Computed properties of Sc3GeO (Pm-3m)

This crystal was modelled from Sc3SnO (Pm-3m) by replacing Sn by Ge.

How was it computed?
We optimised the atoms and lattice with plane-wave r2SCAN in our DFT code, keeping the symmetry. For comparison we relaxed it with PBEsol (our DFT code).

Computing times, on virtual CPUs of a shared AMD EPYC server
Method | k-points | One run
r2SCAN (our DFT code) | 8×8×8 | 15 s on 1 CPU
PBEsol (our DFT code) | 8×8×8 | 11 s on 1 CPU
SCAN (VASP) | 8×8×8 | not given
HSE06 (our DFT code) | 7×7×7 | 33 s on 2 CPUs
HISS (our DFT code) | 7×7×7 | 39 s on 2 CPUs
RPA@r2SCAN (VASP) | n/a | not given
One run is the wall time to compute the 5-atom cell from scratch, at fixed geometry with those k-points, plus any analysis of its bands, orbitals and charges, which differs between methods. The RPA's time for a cell covers about twenty starts of its program, on the primitive cell and several k-meshes, which count as one run.

A machine-learned potential finds that this structure, once disturbed, distorts and gains at least 56 meV per atom. The plasma energy is the unscreened one, from the bands' slopes on the Fermi surface, which was sampled on a fine grid of its own, and not on the k-mesh. It is not the plasmon's energy, which is shifted by transitions between bands. Among metals that have been measured, Drude fits to optical data mostly come within 10% of such values for simple and noble metals. They are up to about 40% lower for transition metals and their compounds, and lower still for strongly correlated ones. The product ρλ of resistivity and mean free path follows from the Fermi surface alone, which was sampled on a fine grid of its own, and not on the k-mesh. It assumes one mean free path λ for all electrons, and gives neither ρ nor λ by itself. The smaller it is, the less resistivity a thin film's or wire's surfaces add. As a guide to real films it is rough: among metals that have been measured, fits to resistivity against thickness match it for some, and are larger for most, at times tenfold.

Where are the atoms?
data_Sc3GeO
_symmetry_space_group_name_H-M 'Pm-3m'
_symmetry_Int_Tables_number 221
_cell_length_a 4.323
_cell_length_b 4.323
_cell_length_c 4.323
_cell_angle_alpha 90
_cell_angle_beta 90
_cell_angle_gamma 90
loop_
_atom_site_label
_atom_site_fract_x
_atom_site_fract_y
_atom_site_fract_z
O1 0.5 0.5 0.5
Sc1 0 0.5 0.5
Ge1 0 0 0

What does the calculation predict?
Method | Formation energy (eV/atom) | Volume per atom (Å³) | Drude plasma energy (mean over directions), in eV | Resistivity times mean free path, ρλ (mean over directions), in 10⁻¹⁶ Ω m²
r2SCAN | −1.634 | 16.15 | 4.65 | 9.05
PBEsol | −1.618 | 15.77 | 4.55 | 9.09

It has no band gap in r2SCAN, and the states at the Fermi level are mainly Sc d. It has none in HSE06 or HISS either.

What is known of its stability?
At 0 K, PBEsol finds no imaginary vibration at the zone centre, though the machine-learned potential MACE-MPA-0 finds it unstable, with imaginary vibration in a supercell of 40 atoms (down to 99i cm⁻¹). The RPA's numerical error is about 5 meV per atom in a crystal with a clear gap and 15 in one without, or at times three times that, so it doesn't resolve smaller differences. In RPA@r2SCAN (VASP), at the r2SCAN geometry, this crystal's formation energy from the elements is −1.534 eV/atom.